Computed properties of MoNbAlN3 (P-6)

MoNbAlN3 was modelled from TaNbVN3 (P-6; itself made from TaN by substitution) by replacing V by Al, then replacing Ta by Mo.

How was it computed?
The geometry is from PBE (GPAW, 850 eV cutoff) under symmetry constraints. Values from the machine-learned potential MACE-MPA-0 follow a separate relaxation.

Computing times, on virtual CPUs of a shared server
Method | k-points | One run
PBE (GPAW) | 9×9×13 | 4 min on 2 CPUs
MACE-MPA-0 | n/a | under 1 s on 1 CPU
One run is the wall time to compute the 6-atom cell from scratch, at fixed geometry with those k-points, plus any analysis of its bands, orbitals and charges, which differs between methods.

A machine-learned potential finds that this structure, once disturbed, distorts and gains at least 8 meV per atom. The density of states is a broadened average over interpolated bands, and can be 20% or more from the value at the Fermi level itself.

Where are the atoms?
The crystal is hexagonal, P-6 (No. 174), with a = 5.066 Å, c = 2.919 Å. Its sites are N 3j (0.0023, 0.3643, 0); Al 1a (0, 0, 0); Nb 1f (2/3, 1/3, 1/2); Mo 1d (1/3, 2/3, 1/2).

What does the calculation predict?
Method | Formation energy (eV/atom) | Volume per atom (Å³) | Bulk modulus (GPa) | Density of states at E_F (states/eV per atom)
PBE | −0.648 | 10.81 | n/a | 0.34
MACE-MPA-0 | −0.697 | 10.70 | 314 | n/a

It has no band gap in PBE, and the states at the Fermi level are mainly Mo d and Nb d.

What is known of its stability?
At 0 K, MACE-MPA-0 finds it unstable, with imaginary vibration in a supercell of 48 atoms (down to 97i cm⁻¹).